Relaxed structures from a DFT study of La on In's site in In2O3 (Ia-3)

They can include metastable forms and reference structures, such as a clean host or a free molecule. Learned potentials proposed many of the starting structures, and made any amorphous part.

A periodic cell (In31LaO48), relaxed in r2SCAN:
80
Lattice="0 0 -10.1568 0 10.1568 0 10.1568 0 0" pbc="T T T"
La 0.006 0.005 -10.152
In 7.588 7.25 -10.136
In 2.593 7.904 -10.122
O 3.616 1.327 -9.187
O 6.474 3.748 -9.187
O 1.417 6.383 -9.182
O 8.599 8.741 -9.037
O 0.97 3.617 -8.832
O 6.03 6.483 -8.803
O 4.151 8.725 -8.811
O 6.382 0.977 -8.741
O 9.029 1.56 -8.74
O 3.736 4.108 -8.739
O 8.806 6.004 -8.729
O 1.418 9.029 -8.598
In 5.057 2.536 -7.965
In 10.117 7.561 -7.909
In 7.903 0.037 -7.565
In 2.192 5.058 -7.624
In 7.258 5.065 -7.61
In 2.908 10.131 -7.59
In 10.131 2.569 -7.251
In 5.09 7.608 -7.263
O 1.327 0.972 -6.542
O 8.8 4.126 -6.485
O 3.738 6.034 -6.512
O 6.407 9.184 -6.478
O 4.107 1.42 -6.422
O 6.033 3.646 -6.42
O 0.971 6.476 -6.411
O 9.177 8.737 -6.388
O 1.42 3.737 -6.051
O 8.725 1.348 -6.007
O 6.508 6.417 -6.037
O 3.673 8.8 -6.032
In 5.078 0 -5.08
In 2.535 2.194 -5.101
In 7.607 2.896 -5.069
In -0.001 5.079 -5.081
In 5.077 5.078 -5.081
In 2.547 7.26 -5.093
In 7.619 7.963 -5.061
In -0.001 10.155 -5.083
O 1.429 8.808 -4.155
O 6.483 1.355 -4.127
O 3.646 3.739 -4.125
O 8.734 6.42 -4.111
O 0.976 1.418 -3.776
O 9.183 3.681 -3.752
O 3.748 0.972 -3.683
O 1.354 6.032 -3.676
O 4.121 6.509 -3.742
O 6.048 8.736 -3.739
O 6.417 4.121 -3.65
O 8.828 9.184 -3.623
In 5.065 2.548 -2.899
In 0.023 7.59 -2.909
In 7.25 0.023 -2.569
In 2.895 5.09 -2.551
In 2.25 10.118 -2.598
In 7.961 5.099 -2.539
In 0.036 2.594 -2.255
In 5.097 7.62 -2.196
O 8.74 1.121 -1.558
O 6.003 1.43 -1.351
O 4.125 3.674 -1.358
O 1.347 4.152 -1.433
O 6.419 6.048 -1.423
O 1.121 8.601 -1.419
O 3.77 9.178 -1.421
O 9.183 6.537 -1.331
O 1.56 1.419 -1.13
O 8.736 3.771 -0.981
O 3.679 6.407 -0.975
O 6.535 8.828 -0.975
In 5.076 -0.001 -0.003
In 7.561 2.251 -0.04
In 2.567 2.909 -0.027
In 5.078 5.079 -0.003
In 10.154 5.077 -0.003

A periodic cell (In31LaO48, charge +2), relaxed in r2SCAN:
80
Lattice="0 0 -10.1568 0 10.1568 0 10.1568 0 0" pbc="T T T"
In 5.152 5.096 -10.154
In 7.497 2.268 -10.082
In 7.645 7.334 -10.141
In 2.775 7.75 -9.899
La 0.412 0.372 -9.679
O 3.559 1.306 -9.184
O 1.423 6.303 -9.191
O 8.775 8.857 -9.152
O 6.471 3.775 -9.139
O 0.965 3.527 -8.84
O 8.806 5.995 -8.771
O 6.072 6.527 -8.801
O 4.254 8.743 -8.755
O 6.32 0.973 -8.727
O 8.934 1.632 -8.704
O 3.756 4.132 -8.726
O 1.558 8.882 -8.562
In 5.039 2.549 -7.926
In 10.117 7.523 -7.944
In 2.191 5.029 -7.586
In 7.263 5.089 -7.592
In 7.876 10.155 -7.6
In 3.001 10.095 -7.521
In 10.088 2.622 -7.179
In 5.102 7.576 -7.211
O 1.295 0.935 -6.669
O 8.79 4.164 -6.452
O 3.724 6.029 -6.49
O 9.171 8.707 -6.456
O 6.394 9.18 -6.479
O 4.119 1.411 -6.386
O 6.034 3.639 -6.404
O 0.968 6.473 -6.402
O 8.713 1.339 -6.033
O 1.415 3.733 -6.026
O 6.49 6.386 -6.026
O 3.67 8.785 -5.963
In 2.564 2.202 -5.119
In 7.604 2.88 -5.066
In 5.07 5.057 -5.063
In 2.524 7.25 -5.054
In 7.584 7.931 -5.114
In 10.143 10.133 -5.148
In 10.151 5.103 -5.049
In 5.104 10.142 -5.04
O 6.523 1.325 -4.087
O 3.65 3.72 -4.102
O 8.684 6.402 -4.104
O 1.391 8.791 -4.029
O 0.987 1.425 -3.88
O 8.727 9.177 -3.805
O 9.199 3.657 -3.742
O 4.1 6.485 -3.726
O 6.009 8.69 -3.723
O 3.784 0.969 -3.642
O 6.428 4.105 -3.643
O 1.314 6.076 -3.619
In 10.033 7.643 -2.954
In 5.115 2.54 -2.89
In 2.201 0.055 -2.629
In 2.896 5.082 -2.56
In 7.268 10.081 -2.583
In 7.971 5.059 -2.534
In 0.142 2.594 -2.317
In 5.065 7.591 -2.194
O 0.06 9.58 -1.683
O 9.229 0.565 -1.644
O 6.182 1.396 -1.354
O 4.206 3.676 -1.352
O 1.366 4.172 -1.429
O 6.487 6.07 -1.41
O 9.257 6.529 -1.333
O 3.492 9.102 -1.328
O 1.654 1.514 -1.175
O 8.77 3.56 -1.023
O 3.712 6.372 -0.958
O 6.438 8.826 -0.975
In 5.032 0.017 -0.021
In 2.642 2.99 -0.037
In 10.143 5.009 -0.004

A periodic cell (In31LaO48), relaxed in r2SCAN:
80
Lattice="0 0 -10.1568 0 10.1568 0 10.1568 0 0" pbc="T T T"
O 3.766 1.409 -9.295
O 6.517 3.736 -9.195
O 1.421 6.388 -9.198
O 8.667 8.801 -9.19
O 4.167 8.581 -8.929
O 9.185 1.414 -8.821
O 0.974 3.635 -8.815
O 8.816 6.019 -8.75
O 6.072 6.472 -8.816
O 1.212 9.091 -8.839
O 6.412 0.958 -8.732
O 3.741 4.119 -8.734
In 5.107 2.568 -7.96
In 10.104 7.579 -7.97
In 7.951 0 -7.62
In 2.2 5.079 -7.62
In 7.282 5.078 -7.62
La 2.845 10.154 -7.617
In 10.103 2.579 -7.27
In 5.108 7.589 -7.28
O 8.816 4.138 -6.489
O 3.742 6.037 -6.505
O 6.412 9.199 -6.509
O 1.212 1.07 -6.402
O 6.072 3.685 -6.423
O 0.976 6.523 -6.424
O 9.186 8.743 -6.419
O 4.168 1.575 -6.311
O 8.667 1.356 -6.049
O 1.422 3.771 -6.041
O 6.519 6.42 -6.045
O 3.769 8.745 -5.941
In 5.107 0.033 -5.051
In 7.61 2.906 -5.066
In 0.004 5.097 -5.076
In 5.084 5.082 -5.08
In 2.552 7.26 -5.058
In 7.611 7.968 -5.084
In 10.093 0.037 -5.036
In 2.516 2.248 -5.025
O 6.516 1.357 -4.087
O 3.66 3.759 -4.091
O 8.728 6.426 -4.117
O 1.414 8.831 -4.144
O 0.959 1.434 -3.698
O 9.196 3.662 -3.734
O 4.121 6.493 -3.735
O 6.058 8.737 -3.735
O 3.732 0.984 -3.636
O 6.42 4.12 -3.649
O 1.345 6.051 -3.649
O 8.803 9.185 -3.645
In 5.084 2.547 -2.875
In 10.152 7.614 -2.907
In 2.191 0 -2.542
In 7.267 -0.001 -2.541
In 2.888 5.079 -2.541
In 7.967 5.079 -2.542
In 10.152 2.543 -2.177
In 5.083 7.61 -2.207
O 8.803 0.972 -1.438
O 1.345 4.105 -1.434
O 6.42 6.037 -1.434
O 0.959 8.724 -1.386
O 3.731 9.173 -1.447
O 6.057 1.419 -1.347
O 4.12 3.663 -1.348
O 9.196 6.496 -1.349
O 8.729 3.733 -0.967
O 3.66 6.398 -0.992
O 6.515 8.799 -0.995
O 1.415 1.327 -0.941
In 2.516 7.909 -0.059
In 7.611 2.189 0
In 2.552 2.896 -0.024
In 0.005 5.062 -0.008
In 5.083 5.075 -0.003
In 7.609 7.251 -0.017
In 5.105 10.124 -0.031
In 10.093 10.121 -0.048

A periodic cell (In31LaO48, charge +2), relaxed in r2SCAN:
80
Lattice="0 0 -10.1568 0 10.1568 0 10.1568 0 0" pbc="T T T"
O 3.778 1.424 -9.329
O 6.527 3.748 -9.19
O 8.746 8.796 -9.183
O 1.397 6.592 -9.131
O 4.113 8.553 -8.955
O 9.086 1.465 -8.87
O 0.983 3.705 -8.84
O 6.077 6.491 -8.817
O 6.371 0.951 -8.722
O 3.739 4.135 -8.744
O 8.818 6.009 -8.745
O 0.865 9.637 -8.18
In 5.117 2.602 -7.969
In 10.021 7.538 -7.858
In 7.926 0 -7.618
In 2.209 5.079 -7.619
In 7.279 5.079 -7.618
La 3.098 10.154 -7.613
In 10.022 2.617 -7.38
In 5.114 7.557 -7.267
O 0.853 0.505 -7.07
O 8.819 4.147 -6.492
O 3.739 6.022 -6.491
O 6.37 9.207 -6.513
O 6.078 3.668 -6.418
O 0.982 6.45 -6.397
O 9.085 8.691 -6.368
O 4.117 1.606 -6.278
O 8.75 1.361 -6.053
O 1.398 3.561 -6.107
O 6.526 6.411 -6.045
O 3.778 8.732 -5.903
In 7.633 2.896 -5.071
In 0.017 5.049 -5.06
In 5.123 5.092 -5.07
In 5.126 0.023 -5.006
In 2.566 7.238 -5.034
In 7.586 7.926 -5.034
In 10.047 10.109 -5.032
In 2.607 2.312 -4.933
O 6.541 1.353 -4.099
O 3.71 3.8 -4.072
O 8.758 6.405 -4.101
O 1.414 8.818 -4.1
O 0.988 1.4 -3.848
O 9.224 3.638 -3.747
O 6.459 4.121 -3.655
O 4.146 6.499 -3.731
O 6.078 8.74 -3.72
O 3.76 1.005 -3.602
O 1.361 6.031 -3.642
O 8.819 9.148 -3.595
In 5.143 2.571 -2.862
In 0.017 7.601 -2.866
In 2.211 0 -2.54
In 7.29 0 -2.54
In 2.918 5.079 -2.539
In 7.996 5.078 -2.54
In 0.016 2.554 -2.215
In 5.141 7.587 -2.216
O 8.819 1.009 -1.485
O 3.759 9.153 -1.476
O 6.079 1.416 -1.358
O 1.361 4.123 -1.438
O 6.459 6.037 -1.426
O 4.147 3.658 -1.348
O 9.223 6.52 -1.333
O 0.988 8.755 -1.233
O 1.414 1.338 -0.978
O 8.759 3.751 -0.98
O 3.709 6.358 -1.007
O 6.54 8.805 -0.98
In 2.606 7.845 -0.144
In 5.125 10.134 -0.072
In 10.045 0.045 -0.05
In 7.586 2.231 -0.045
In 2.567 2.919 -0.047
In 0.017 5.107 -0.021
In 5.124 5.065 -0.009
In 7.631 7.26 -0.008

A periodic cell (In31LaO48, charge +1, atomic moments summing to 0.9 μB), relaxed in r2SCAN:
80
Lattice="0 0 -10.1568 0 10.1568 0 10.1568 0 0" pbc="T T T"
O 3.768 1.402 -9.293
O 6.526 3.75 -9.191
O 1.415 6.394 -9.193
O 8.685 8.803 -9.188
O 4.163 8.582 -8.91
O 9.188 1.413 -8.82
O 0.978 3.638 -8.815
O 8.807 6.022 -8.752
O 6.062 6.49 -8.816
O 1.238 9.096 -8.839
O 6.416 0.963 -8.732
O 3.744 4.118 -8.738
In 5.112 2.575 -7.975
In 10.106 7.578 -7.962
In 7.956 -0.001 -7.619
In 2.203 5.078 -7.62
In 7.287 5.08 -7.616
La 2.859 10.153 -7.614
In 10.105 2.581 -7.277
In 5.113 7.582 -7.254
O 8.814 4.135 -6.49
O 3.745 6.037 -6.5
O 6.414 9.198 -6.503
O 1.225 1.052 -6.411
O 6.069 3.674 -6.422
O 0.979 6.516 -6.423
O 9.189 8.744 -6.416
O 4.16 1.572 -6.322
O 8.687 1.355 -6.047
O 1.417 3.758 -6.043
O 6.527 6.413 -6.044
O 3.768 8.749 -5.936
In 7.619 2.901 -5.06
In 0.006 5.095 -5.071
In 5.087 5.081 -5.072
In 2.551 7.254 -5.052
In 7.62 7.963 -5.077
In 5.114 0.025 -5.037
In 10.094 0.026 -5.027
In 2.513 2.252 -5.01
O 6.521 1.354 -4.091
O 3.662 3.759 -4.091
O 8.733 6.422 -4.111
O 1.421 8.829 -4.136
O 0.959 1.428 -3.704
O 9.2 3.662 -3.734
O 6.424 4.117 -3.652
O 4.123 6.494 -3.732
O 6.067 8.732 -3.73
O 3.737 0.985 -3.641
O 1.347 6.05 -3.647
O 8.807 9.179 -3.638
In 5.09 2.549 -2.875
In -0.001 7.61 -2.901
In 2.199 0.002 -2.538
In 7.276 0.001 -2.539
In 2.887 5.078 -2.54
In 7.967 5.077 -2.539
In 10.155 2.544 -2.179
In 5.089 7.607 -2.205
O 8.808 0.976 -1.439
O 1.346 4.106 -1.432
O 6.425 6.039 -1.427
O 0.959 8.727 -1.382
O 3.734 9.171 -1.435
O 6.066 1.427 -1.349
O 4.121 3.661 -1.35
O 9.201 6.496 -1.346
O 8.733 3.735 -0.968
O 3.664 6.396 -0.99
O 6.517 8.804 -0.99
O 1.419 1.327 -0.944
In 2.51 7.898 -0.071
In 10.097 10.127 -0.051
In 7.618 2.196 -0.002
In 2.552 2.897 -0.027
In 0.006 5.061 -0.009
In 5.087 5.073 -0.009
In 7.618 7.26 -0.021
In 5.113 10.136 -0.043

A periodic cell (In31LaO48, charge +3, atomic moments summing to 0.9 μB), relaxed in r2SCAN:
80
Lattice="0 0 -10.1568 0 10.1568 0 10.1568 0 0" pbc="T T T"
O 3.775 1.415 -9.339
O 6.523 3.751 -9.192
O 8.759 8.795 -9.184
O 1.388 6.595 -9.128
O 4.1 8.545 -8.954
O 9.078 1.463 -8.872
O 0.977 3.711 -8.846
O 3.736 4.131 -8.752
O 6.071 6.501 -8.823
O 6.365 0.946 -8.727
O 8.804 6.009 -8.749
O 0.835 9.668 -8.154
In 5.109 2.598 -7.983
In 10.017 7.531 -7.851
In 2.208 5.078 -7.621
In 7.274 5.075 -7.62
La 3.092 10.145 -7.626
In 7.922 10.155 -7.622
In 10.017 2.623 -7.389
In 5.11 7.549 -7.258
O 0.858 0.519 -7.06
O 8.806 4.143 -6.494
O 3.736 6.02 -6.491
O 6.365 9.2 -6.516
O 6.067 3.654 -6.421
O 0.978 6.446 -6.397
O 9.077 8.693 -6.37
O 4.093 1.594 -6.299
O 8.755 1.358 -6.057
O 1.388 3.563 -6.115
O 6.523 6.4 -6.048
O 3.775 8.732 -5.907
In 7.632 2.89 -5.072
In 0.014 5.045 -5.062
In 5.115 5.086 -5.073
In 5.119 0.014 -5.005
In 2.558 7.238 -5.036
In 7.585 7.917 -5.034
In 10.041 10.106 -5.023
In 2.59 2.312 -4.938
O 6.535 1.348 -4.112
O 3.704 3.794 -4.079
O 8.759 6.402 -4.101
O 1.409 8.814 -4.102
O 0.983 1.399 -3.847
O 9.218 3.636 -3.751
O 6.455 4.115 -3.662
O 4.142 6.498 -3.735
O 6.077 8.735 -3.72
O 3.756 1.002 -3.613
O 1.358 6.027 -3.644
O 8.812 9.138 -3.595
In 5.135 2.566 -2.872
In 0.017 7.598 -2.865
In 7.289 0.002 -2.546
In 2.911 5.073 -2.548
In 7.991 5.076 -2.544
In 2.209 10.154 -2.542
In 0.014 2.554 -2.221
In 5.137 7.582 -2.219
O 8.814 1.013 -1.492
O 3.758 9.146 -1.477
O 6.078 1.42 -1.367
O 4.138 3.653 -1.354
O 1.357 4.124 -1.44
O 6.455 6.035 -1.427
O 9.219 6.516 -1.336
O 0.984 8.756 -1.236
O 1.409 1.337 -0.982
O 8.758 3.752 -0.983
O 3.704 6.351 -1.015
O 6.542 8.805 -0.982
In 2.593 7.835 -0.157
In 10.042 0.051 -0.06
In 5.121 10.138 -0.086
In 7.584 2.233 -0.049
In 2.557 2.914 -0.047
In 0.014 5.11 -0.024
In 5.117 5.064 -0.014
In 7.634 7.262 -0.017

A periodic cell (In63LaO96), relaxed in r2SCAN:
160
Lattice="-10.1568 -10.1568 0 -10.1568 0 -10.1568 0 -10.1568 -10.1568" pbc="T T T"
O -11.653 -11.505 -19.345
O -14.278 -13.812 -18.972
O -16.583 -16.193 -18.888
In -13.041 -15.226 -17.772
In -12.377 -10.157 -17.775
In -15.245 -12.694 -17.434
In -10.214 -7.583 -17.423
O -16.58 -14.264 -16.66
O -13.911 -11.127 -16.66
O -14.242 -16.63 -16.578
O -11.133 -11.571 -16.578
O -8.94 -9.097 -16.566
O -16.158 -18.747 -16.474
O -18.9 -16.545 -16.195
O -13.814 -13.885 -16.207
O -11.654 -8.809 -16.205
In -15.212 -20.283 -15.207
In -12.691 -17.419 -15.235
In -15.235 -15.228 -15.236
In -17.778 -13.035 -15.238
In -12.704 -12.35 -15.241
In -10.222 -10.123 -15.193
In -7.646 -7.908 -15.18
O -11.582 -13.889 -14.27
O -8.744 -11.484 -14.286
O -13.828 -8.815 -14.262
O -13.795 -18.958 -14.247
O -16.657 -16.552 -14.245
O -11.12 -16.654 -13.893
O -16.208 -13.804 -13.903
O -14.272 -11.58 -13.901
O -9.201 -8.725 -13.855
O -11.134 -6.503 -13.891
O -13.894 -16.197 -13.81
O -18.977 -14.261 -13.808
O -8.818 -14.264 -13.806
O -11.514 -11.131 -13.799
O -6.428 -9.174 -13.791
In -15.232 -17.765 -13.03
In -10.159 -12.694 -13.043
In -17.437 -15.236 -12.697
In -12.349 -15.235 -12.696
In -13.049 -10.152 -12.7
In -7.969 -10.157 -12.691
In -2.892 -10.162 -12.692
In -12.361 -5.079 -12.696
In -15.233 -12.705 -12.363
In -5.09 -12.693 -12.357
In -10.158 -17.775 -12.35
In -10.17 -7.615 -12.333
O -11.513 -19.339 -11.594
O -8.818 -16.205 -11.587
O -13.894 -14.273 -11.582
O -16.585 -11.14 -11.601
O -6.429 -11.127 -11.583
O -11.505 -9.193 -11.577
O -8.82 -6.051 -11.584
O -11.12 -13.816 -11.5
O -19.357 -11.586 -11.537
O -9.194 -11.583 -11.502
O -14.261 -8.736 -11.505
O -4.115 -8.733 -11.492
O -6.052 -6.512 -11.49
O -11.134 -3.655 -11.501
O -11.582 -16.581 -11.123
O -16.658 -13.919 -11.149
O -6.513 -13.891 -11.125
O -13.795 -11.512 -11.145
O -3.672 -11.499 -11.131
O -8.74 -8.82 -11.11
O -11.595 -6.423 -11.123
In -7.613 -17.415 -10.179
In -10.156 -15.24 -10.154
In -5.088 -15.23 -10.156
In -12.691 -13.051 -10.158
In -17.802 -12.405 -10.213
In -7.624 -12.353 -10.156
In -15.211 -10.187 -10.184
In -10.163 -10.161 -10.155
In -5.089 -10.156 -10.157
In -12.704 -7.968 -10.154
In -2.547 -7.963 -10.153
In -7.622 -7.279 -10.154
In -10.164 -5.091 -10.163
In -5.078 -5.086 -10.157
In -12.722 -2.891 -10.169
O -16.556 -8.749 -9.288
O -8.734 -13.897 -9.188
O -11.586 -11.504 -9.188
O -6.512 -8.819 -9.185
O -13.805 -6.412 -9.193
O -3.656 -6.428 -9.186
O -8.742 -3.768 -9.197
O -16.159 -11.723 -8.917
O -9.188 -16.671 -8.81
O -14.242 -13.838 -8.814
O -6.056 -11.582 -8.818
O -11.132 -8.734 -8.815
O -0.977 -8.743 -8.816
O -9.194 -6.513 -8.817
O -8.938 -1.059 -8.828
O -11.49 -14.276 -8.729
O -8.823 -11.128 -8.733
O -13.898 -9.2 -8.725
O -3.754 -9.187 -8.733
O -6.423 -6.05 -8.733
O -11.515 -4.124 -8.749
In -10.161 -12.698 -7.96
In -15.21 -7.587 -7.959
In -5.087 -7.62 -7.96
In -10.213 -2.573 -7.971
In -7.966 -15.231 -7.614
La -17.468 -10.157 -7.617
In -12.351 -10.157 -7.617
In -7.283 -10.156 -7.619
In -7.965 -5.082 -7.621
In -2.885 -5.086 -7.62
In -10.161 -7.617 -7.275
In -5.054 -2.57 -7.276
O -13.899 -11.113 -6.51
O -8.823 -9.186 -6.504
O -11.49 -6.038 -6.506
O -1.359 -6.032 -6.487
O -6.426 -4.12 -6.505
O -9.194 -13.8 -6.418
O -11.131 -11.581 -6.42
O -6.057 -8.732 -6.419
O -4.122 -6.501 -6.421
O -9.188 -3.641 -6.426
O -6.513 -11.495 -6.053
O -11.586 -8.81 -6.046
O -8.735 -6.417 -6.048
O -3.648 -3.744 -6.042
O -6.399 -1.408 -5.946
In -12.703 -12.345 -5.081
In -10.162 -10.153 -5.08
In -5.09 -10.157 -5.08
In -7.624 -7.96 -5.08
In -2.566 -7.265 -5.068
In -10.155 -5.072 -5.082
In -5.088 -5.084 -5.081
In -0.008 -5.065 -5.072
In -7.613 -2.897 -5.056
O -8.738 -11.493 -4.125
O -6.512 -6.423 -4.112
O -1.438 -3.734 -4.111
O -11.504 -11.12 -3.658
O -6.429 -9.186 -3.654
O -9.194 -8.729 -3.734
O -6.046 -3.671 -3.728
O -4.104 -1.42 -3.731
O -3.75 -6.045 -3.649
In -10.17 -12.698 -2.901
In -5.089 -7.621 -2.88
In -7.968 -10.156 -2.545
In -7.274 -5.079 -2.54
O -6.045 -6.487 -1.352
O -3.75 -4.112 -1.431
O -8.744 -8.828 -0.951
In -0.065 -0.033 -0.043

A periodic cell (In63LaO96, charge +2), relaxed in r2SCAN:
160
Lattice="-10.1568 -10.1568 0 -10.1568 0 -10.1568 0 -10.1568 -10.1568" pbc="T T T"
O -11.604 -11.514 -19.34
O -14.288 -13.812 -18.971
O -16.588 -16.204 -18.895
O -9.301 -10.671 -18.333
In -13.057 -15.236 -17.773
In -12.437 -10.158 -17.775
In -10.317 -7.559 -17.524
In -15.284 -12.7 -17.442
O -9.308 -9.654 -17.227
O -16.607 -14.293 -16.653
O -13.965 -11.128 -16.662
O -14.257 -16.65 -16.576
O -16.212 -18.717 -16.452
O -11.267 -11.618 -16.536
O -18.945 -16.763 -16.257
O -13.842 -13.895 -16.221
O -11.601 -8.803 -16.208
In -12.691 -17.427 -15.238
In -15.227 -15.217 -15.237
In -10.166 -15.243 -15.225
In -17.797 -13.046 -15.228
In -12.777 -12.381 -15.205
In -10.292 -10.205 -15.207
In -5.027 -10.144 -15.158
In -10.172 -5.103 -15.226
In -7.568 -7.857 -15.102
O -11.6 -13.902 -14.266
O -8.767 -11.482 -14.324
O -13.834 -8.822 -14.286
O -13.793 -18.961 -14.236
O -16.634 -16.517 -14.222
O -9.196 -8.753 -14.033
O -11.13 -16.662 -13.896
O -16.212 -13.798 -13.908
O -14.296 -11.563 -13.9
O -11.129 -6.524 -13.904
O -13.893 -16.198 -13.815
O -18.984 -14.285 -13.81
O -8.824 -14.261 -13.802
O -11.538 -11.158 -13.777
O -6.414 -9.164 -13.773
In -15.203 -17.75 -13.007
In -10.173 -12.71 -13.04
In -17.435 -15.236 -12.696
In -12.353 -15.236 -12.695
In -7.971 -10.181 -12.724
In -2.893 -10.178 -12.68
In -13.051 -10.137 -12.713
In -12.361 -5.08 -12.695
In -10.172 -17.76 -12.351
In -15.202 -12.723 -12.385
In -10.163 -7.618 -12.376
In -5.09 -12.7 -12.346
O -11.538 -19.313 -11.616
O -8.825 -16.208 -11.591
O -13.893 -14.275 -11.576
O -16.57 -11.151 -11.619
O -6.437 -11.135 -11.598
O -11.491 -9.182 -11.606
O -8.827 -6.03 -11.582
O -11.129 -13.811 -11.496
O -9.196 -11.58 -11.523
O -4.139 -8.751 -11.491
O -14.239 -8.716 -11.518
O -6.056 -6.519 -11.484
O -11.128 -3.636 -11.487
O -19.352 -11.561 -11.358
O -16.634 -13.955 -11.169
O -13.794 -11.51 -11.155
O -8.744 -8.805 -11.197
O -11.599 -16.57 -11.125
O -6.519 -13.896 -11.124
O -3.677 -11.493 -11.107
O -11.578 -6.41 -11.14
In -17.723 -12.457 -10.29
In -7.612 -17.406 -10.194
In -10.165 -15.228 -10.166
In -5.088 -15.226 -10.167
In -12.69 -13.045 -10.155
In -7.639 -12.36 -10.162
In -15.184 -10.169 -10.234
In -10.168 -10.16 -10.175
In -5.126 -10.158 -10.152
In -0.137 -10.111 -10.187
In -12.685 -7.951 -10.166
In -2.62 -7.933 -10.186
In -7.641 -7.27 -10.163
In -10.169 -5.055 -10.165
In -5.07 -5.099 -10.154
In -12.731 -2.887 -10.164
O -16.531 -8.747 -9.325
O -8.741 -13.903 -9.179
O -11.592 -11.498 -9.185
O -6.559 -8.81 -9.185
O -13.798 -6.406 -9.208
O -3.684 -6.419 -9.171
O -8.785 -3.554 -9.135
O -16.214 -11.751 -8.937
O -1.112 -8.699 -8.857
O -9.201 -16.672 -8.833
O -14.256 -13.821 -8.816
O -6.088 -11.583 -8.82
O -11.126 -8.722 -8.83
O -9.203 -6.438 -8.821
O -11.501 -14.278 -8.726
O -8.846 -11.13 -8.745
O -13.916 -9.206 -8.721
O -3.808 -9.186 -8.729
O -6.45 -6.023 -8.739
O -11.531 -4.132 -8.746
In -10.166 -12.709 -7.954
In -15.195 -7.559 -7.985
In -5.128 -7.614 -7.95
In -10.316 -2.601 -7.87
In -7.976 -15.262 -7.623
La -17.243 -10.155 -7.616
In -12.347 -10.157 -7.617
In -7.316 -10.157 -7.618
In -7.974 -5.053 -7.611
In -2.9 -5.078 -7.619
In -10.166 -7.606 -7.281
In -5.038 -2.597 -7.251
O -13.916 -11.107 -6.515
O -8.846 -9.186 -6.491
O -11.502 -6.038 -6.508
O -1.375 -6.028 -6.49
O -6.431 -4.109 -6.497
O -9.205 -13.877 -6.413
O -11.126 -11.594 -6.405
O -6.089 -8.733 -6.416
O -4.131 -6.502 -6.421
O -9.201 -3.643 -6.402
O -6.56 -11.506 -6.051
O -8.742 -6.412 -6.055
O -11.593 -8.818 -6.05
O -3.641 -3.75 -6.028
O -6.374 -1.409 -5.91
In -12.684 -12.364 -5.069
In -10.167 -10.155 -5.06
In -5.128 -10.156 -5.083
In -7.64 -7.954 -5.073
In -2.574 -7.272 -5.072
In -5.087 -5.088 -5.069
In -7.611 -2.907 -5.042
O -6.518 -6.419 -4.114
O -1.421 -3.748 -4.094
O -8.743 -11.509 -4.037
O -9.197 -8.734 -3.712
O -6.045 -3.67 -3.723
O -4.082 -1.44 -3.718
O -11.49 -11.133 -3.629
O -6.438 -9.179 -3.637
O -3.742 -6.05 -3.65
In -10.163 -12.696 -2.858
In -5.089 -7.614 -2.892
In -7.971 -10.133 -2.51
In -7.277 -5.08 -2.541
O -6.045 -6.489 -1.357
O -3.742 -4.108 -1.429
O -8.768 -8.831 -0.911

A periodic cell (In31LaO48, charge +2), relaxed in HSE06:
80
Lattice="0 0 -10.1568 0 10.1568 0 10.1568 0 0" pbc="T T T"
O 3.777 1.427 -9.331
O 6.517 3.748 -9.193
O 8.746 8.805 -9.18
O 1.394 6.608 -9.128
O 9.082 1.476 -8.87
O 4.099 8.561 -8.947
O 0.974 3.722 -8.836
O 3.731 4.138 -8.751
O 6.079 6.487 -8.81
O 6.367 0.953 -8.719
O 8.814 6.021 -8.743
O 0.873 9.662 -8.164
In 5.111 2.607 -7.979
In 10.028 7.542 -7.865
La 3.087 0.001 -7.617
In 7.92 0 -7.618
In 2.203 5.078 -7.618
In 7.276 5.079 -7.618
In 10.028 2.615 -7.371
In 5.11 7.55 -7.258
O 0.87 0.487 -7.081
O 8.814 4.136 -6.494
O 3.731 6.019 -6.486
O 6.367 9.203 -6.516
O 6.08 3.669 -6.426
O 0.974 6.434 -6.401
O 9.082 8.68 -6.367
O 4.101 1.597 -6.289
O 8.749 1.351 -6.057
O 1.395 3.547 -6.11
O 6.516 6.409 -6.043
O 3.776 8.731 -5.905
In 7.629 2.886 -5.075
In 0.013 5.047 -5.06
In 5.119 5.085 -5.07
In 5.126 0.008 -4.999
In 2.566 7.235 -5.03
In 7.593 7.918 -5.04
In 10.051 10.105 -5.034
In 2.614 2.309 -4.937
O 6.534 1.344 -4.097
O 3.707 3.797 -4.066
O 8.759 6.401 -4.09
O 1.41 8.807 -4.082
O 0.999 1.392 -3.864
O 9.222 3.637 -3.749
O 6.46 4.106 -3.66
O 4.149 6.495 -3.732
O 6.098 8.734 -3.722
O 3.765 1.006 -3.599
O 1.365 6.033 -3.649
O 8.829 9.149 -3.599
In 5.143 2.566 -2.858
In 0.02 7.601 -2.861
In 2.212 0 -2.54
In 7.298 0 -2.54
In 2.92 5.079 -2.54
In 7.991 5.078 -2.54
In 0.02 2.555 -2.219
In 5.142 7.591 -2.221
O 8.829 1.007 -1.481
O 3.765 9.151 -1.48
O 6.098 1.422 -1.358
O 1.365 4.123 -1.431
O 6.461 6.05 -1.42
O 4.149 3.662 -1.348
O 9.222 6.52 -1.331
O 0.999 8.763 -1.217
O 1.41 1.349 -0.997
O 8.759 3.754 -0.99
O 3.707 6.359 -1.014
O 6.533 8.812 -0.983
In 2.613 7.847 -0.141
In 5.126 10.149 -0.08
In 10.05 0.05 -0.046
In 7.593 2.239 -0.04
In 2.566 2.922 -0.05
In 0.013 5.109 -0.02
In 5.119 5.072 -0.009
In 7.628 7.27 -0.005
